Relaxed structures: Hf5Ta2C7

One point defect at a time was put into Hf5Ta2C7: C vacancy (next to 5 Hf and 1 Ta); Ta-on-Hf antisite (site 2 of 3). The perfect cell has 28 atoms. Its lattice was held, and the atoms relaxed.

Hf5Ta2C7 (P-1), relaxed in r2SCAN:
{"group": "P-1", "cell": {"a": 3.236, "b": 5.618, "c": 9.726, "alpha": 95.49, "beta": 90.0, "gamma": 106.74}, "sites": [["C", "1b", 0, 0, 0.5], ["C", "2i", 0.1472, 0.2944, 0.0696], ["C", "2i", 0.2856, 0.5711, 0.6483], ["C", "2i", 0.4231, 0.8458, 0.2106], ["Hf", "1d", 0.5, 0, 0], ["Hf", "2i", 0.0695, 0.1388, 0.2841], ["Hf", "2i", 0.3566, 0.7131, 0.429], ["Ta", "2i", 0.216, 0.4317, 0.8565]]}

Hf5Ta2C7 (P-1), relaxed in PBEsol:
{"group": "P-1", "cell": {"a": 3.215, "b": 5.582, "c": 9.664, "alpha": 95.49, "beta": 90.0, "gamma": 106.74}, "sites": [["C", "1b", 0, 0, 0.5], ["C", "2i", 0.1471, 0.2941, 0.0696], ["C", "2i", 0.2856, 0.5712, 0.648], ["C", "2i", 0.4233, 0.8461, 0.2108], ["Hf", "1d", 0.5, 0, 0], ["Hf", "2i", 0.0693, 0.1385, 0.284], ["Hf", "2i", 0.3565, 0.7129, 0.4291], ["Ta", "2i", 0.216, 0.4318, 0.8566]]}

A neutral C vacancy (next to 5 Hf and 1 Ta) in Hf5Ta2C7 (P-1), 28-atom cell, relaxed in r2SCAN:
27
Lattice="-5.3797 1.6182 -0.0017 0 6.4727 0 0.975 3.2363 -9.6769" pbc="T T T"
Hf -4.368 6.461 -9.672
C -2.89 4.861 -8.997
C -2.885 8.083 -8.996
Ta -1.422 6.472 -8.434
Ta -1.482 9.712 -8.277
C -0.056 4.862 -7.628
C -0.034 8.086 -7.624
Hf -3.962 4.814 -6.968
Hf -3.999 8.132 -6.951
C -2.439 3.235 -6.273
Hf -0.935 4.817 -5.497
Hf -0.966 8.131 -5.485
C 0.46 3.241 -4.857
C 0.476 6.465 -4.851
Hf -3.413 3.236 -4.154
Hf -3.454 6.473 -4.054
C -1.973 4.859 -3.414
C -1.968 8.086 -3.421
Hf -0.498 3.229 -2.718
Hf -0.498 6.481 -2.747
C -4.342 6.471 -2.058
C -4.345 3.236 -2.04
Ta -2.931 1.613 -1.381
Ta -2.929 4.858 -1.387
C -1.51 3.236 -0.655
C -1.514 6.472 -0.672
Hf -5.345 6.483 -0.019

A neutral C vacancy (next to 5 Hf and 1 Ta) in Hf5Ta2C7 (P-1), 28-atom cell, relaxed in PBEsol:
27
Lattice="-5.3456 1.6077 -0.0019 0 6.4306 0 0.9685 3.2153 -9.6155" pbc="T T T"
Hf -4.345 6.42 -9.611
C -2.873 4.83 -8.939
C -2.869 8.03 -8.937
Ta -1.417 6.43 -8.374
Ta -1.476 9.648 -8.226
C -0.057 4.831 -7.578
C -0.035 8.034 -7.574
Hf -3.937 4.785 -6.922
Hf -3.971 8.077 -6.907
C -2.425 3.214 -6.23
Hf -0.934 4.788 -5.464
Hf -0.963 8.076 -5.453
C 0.458 3.22 -4.826
C 0.475 6.423 -4.82
Hf -3.39 3.216 -4.129
Hf -3.43 6.431 -4.034
C -1.959 4.827 -3.394
C -1.954 8.033 -3.399
Hf -0.489 3.208 -2.702
Hf -0.491 6.439 -2.728
C -4.319 3.216 -2.029
C -4.315 6.429 -2.047
Ta -2.91 1.603 -1.372
Ta -2.909 4.826 -1.377
C -1.499 3.215 -0.653
C -1.503 6.43 -0.667
Hf -5.316 6.44 -0.018

A neutral Ta-on-Hf antisite (site 2 of 3) in Hf5Ta2C7 (P-1), 28-atom cell, relaxed in r2SCAN:
28
Lattice="-5.3797 1.6182 -0.0017 0 6.4727 0 0.975 3.2363 -9.6769" pbc="T T T"
C -2.895 4.856 -9.013
C -2.894 8.09 -9.008
Ta -1.49 6.474 -8.29
Ta -1.483 9.708 -8.291
C -0.059 4.855 -7.639
C -0.059 8.09 -7.637
Hf -3.933 4.854 -6.93
Hf -3.94 8.093 -6.923
C -2.436 3.236 -6.275
C -2.438 6.473 -6.269
Hf -0.986 4.855 -5.523
Hf -0.984 8.091 -5.521
C -4.887 4.853 -4.833
C 0.477 6.475 -4.794
Hf -3.403 3.235 -4.143
Hf -3.415 6.473 -4.15
C -1.938 4.882 -3.395
C -1.942 8.066 -3.395
Ta -0.463 6.471 -2.759
Hf -0.464 3.236 -2.749
C -4.37 3.213 -2.056
C -4.369 6.495 -2.055
Ta -2.921 1.613 -1.388
Ta -2.933 4.861 -1.389
C -1.519 3.237 -0.68
C -1.506 6.471 -0.706
Hf -0.004 1.615 -0.006
Hf -0.008 4.858 -0.005

A neutral Ta-on-Hf antisite (site 2 of 3) in Hf5Ta2C7 (P-1), 28-atom cell, relaxed in PBEsol:
28
Lattice="-5.3456 1.6077 -0.0019 0 6.4306 0 0.9685 3.2153 -9.6155" pbc="T T T"
C -2.878 4.824 -8.956
C -2.878 8.038 -8.951
Ta -1.482 6.432 -8.237
Ta -1.475 9.645 -8.241
C -0.058 4.823 -7.589
C -0.058 8.038 -7.588
Hf -3.91 4.822 -6.887
Hf -3.917 8.04 -6.878
C -2.421 3.214 -6.234
C -2.423 6.431 -6.228
Hf -0.98 4.824 -5.487
Hf -0.978 8.038 -5.486
C -4.856 4.822 -4.803
C 0.475 6.432 -4.765
Hf -3.379 3.214 -4.119
Hf -3.392 6.431 -4.125
C -1.927 4.849 -3.375
C -1.929 8.014 -3.375
Hf -0.461 3.214 -2.731
Ta -0.459 6.429 -2.74
C -4.343 3.193 -2.043
C -4.342 6.452 -2.043
Ta -2.902 1.603 -1.379
Ta -2.915 4.828 -1.381
C -1.509 3.216 -0.676
C -1.495 6.428 -0.701
Hf -0.005 1.605 -0.005
Hf -0.008 4.826 -0.005
